Computed properties of WNbS2Te2 (P-6m2)

This crystal was derived from WMoS2Te2 (P-6m2; itself made from MoS2 by substitution) by replacing Mo by Nb.

Method
The geometry is from PBE+D3(BJ) (GPAW, 500 eV cutoff) under symmetry constraints.

Computing times, on virtual CPUs of a shared server
Method | k-points | One run
PBE+D3(BJ) (GPAW) | 13×13×3 | 2.3 min on 2 CPUs
r2SCAN (VASP) | 13×13×3 | not given
One run is the wall time to compute the 6-atom cell from scratch, at fixed geometry with those k-points, plus any analysis of its bands, orbitals and charges, which differs between methods.

The density of states is a broadened average over interpolated bands, and can be 20% or more from the value at the Fermi level itself. The formation energy's elemental references include the S8 molecule.

Structure
The crystal is hexagonal (P-6m2). Its primitive cell in fractional coordinates:
a, b, c = 3.28, 3.28, 13.318 Å; α, β, γ = 90°, 90°, 120°
S 0.3333 0.6667 0.1152
S 0.3333 0.6667 0.8848
Nb 0.3333 0.6667 0.5
Te 0.6667 0.3333 0.3466
Te 0.6667 0.3333 0.6534
W 0.6667 0.3333 0

Properties
Formation energy (eV/atom): PBE+D3(BJ) gives −0.600
Volume per atom (Å³): PBE+D3(BJ) gives 20.68
Density of states at E_F (states/eV per atom): PBE+D3(BJ) gives 0.67

It has no band gap in PBE+D3(BJ), and the states at the Fermi level are mainly Nb d and Te p.